Relaxed structures: RbLiIrCl6

The Li and Ir atoms of RbLiIrCl6 were arranged in different patterns on the sites that they share. All patterns used one cell of 18 atoms with 4 of these sites, and the atoms and the lattice relaxed.

RbLiIrCl6 (P312), spin-polarized, relaxed in r2SCAN (VASP):
{"group": "P312", "cell": {"a": 6.311, "c": 7.387}, "sites": [["Cl", "6l", 0.3737, 0.0231, 0.6821], ["Ir", "1f", "2/3", "1/3", 0.5], ["Li", "1d", "1/3", "2/3", 0.5], ["Rb", "1a", 0, 0, 0]]}

RbLiIrCl6 (P-31c), spin-polarized, relaxed in PBEsol (VASP):
{"group": "P-31c", "cell": {"a": 6.283, "c": 14.598}, "sites": [["Cl", "12i", 0.0236, 0.3738, 0.8412], ["Ir", "2d", "1/3", "2/3", 0.75], ["Li", "2c", "1/3", "2/3", 0.25], ["Rb", "2b", 0, 0, 0]]}

RbLiIrCl6 (P-31m), unstable to distortion according to a learned potential, relaxed in PBEsol (VASP):
{"group": "P-31m", "cell": {"a": 6.193, "c": 13.856}, "sites": [["Cl", "6k", 0, 0.3577, 0.5903], ["Cl", "6k", 0, 0.4997, 0.1258], ["Ir", "2d", "1/3", "2/3", 0.5], ["Li", "2c", "1/3", "2/3", 0], ["Rb", "2e", 0, 0, 0.1833]]}
